Computed properties of Sc2Ga2SnO8 (C2/m)

Sc2Ga2SnO8 was derived from In2Ga2SnO8 (C2/m; itself made from Ga4GeO8 by substitution) by replacing In by Sc.

How was it computed?
We optimised the atoms and lattice with plane-wave r2SCAN in VASP, keeping the symmetry. We then ran G0W0@r2SCAN (VASP) on the result. For comparison we relaxed it with PBEsol (VASP).

Computing times, on virtual CPUs of a shared Intel Xeon server
Method | k-points | One run
r2SCAN (VASP) | 8×8×8 | 7.3 min on 16 CPUs
PBEsol (VASP) | 8×8×8 | 2.7 min on 8 CPUs
SCAN (VASP) | 8×8×8 | 11 min on 8 CPUs
HSE06 (VASP) | 5×5×5 | 2.6 h on 16 CPUs
G0W0@r2SCAN (VASP) | 4×4×4 | 89 min on 16 CPUs
evGW0@r2SCAN (VASP) | 3×3×3 | 26 min on 16 CPUs
One run is the wall time to compute the 13-atom cell from scratch, at fixed geometry with those k-points, plus any analysis of its bands, orbitals and charges, which differs between methods.

The G0W0@r2SCAN k-mesh misses a band edge, which was reached by a step of 0.08 eV along the r2SCAN bands.

Where are the atoms?
The crystal is monoclinic (C2/m). Its primitive cell in POSCAR format:
Sc2Ga2SnO8
1.0
0 -3.112 0
-5.6302 1.556 0.1455
-0.4707 1.556 -8.6771
O Ga Sc Sn
8 2 2 1
Direct
0.866 0.4442 0.2877
0.134 0.5558 0.7123
0.3971 0.7628 0.0314
0.6029 0.2372 0.9686
0.6462 0.8112 0.4811
0.8845 0.0139 0.7551
0.1155 0.9861 0.2449
0.3538 0.1888 0.5189
0.7609 0.1411 0.3808
0.2391 0.8589 0.6192
0.4614 0.6605 0.2623
0.5386 0.3395 0.7377
0 0 0

What does the calculation predict?
Method | Band gap (eV) | Formation energy (eV/atom) | Volume per atom (Å³) | Harmonic-mean electron mass (m_e)
r2SCAN | 3.83 | −2.631 | 11.71 | 0.406
G0W0@r2SCAN | 5.17 | n/a | n/a | n/a
PBEsol | 3.14 | −2.474 | 11.66 | 0.388

In r2SCAN the gap is indirect; the valence edge is mainly O p. The self-consistent evGW0@r2SCAN in the program VASP gives a band gap of 5.33 eV.

What is known of its stability?
At 0 K, the machine-learned potential MACE-MPA-0 finds it unstable against strain.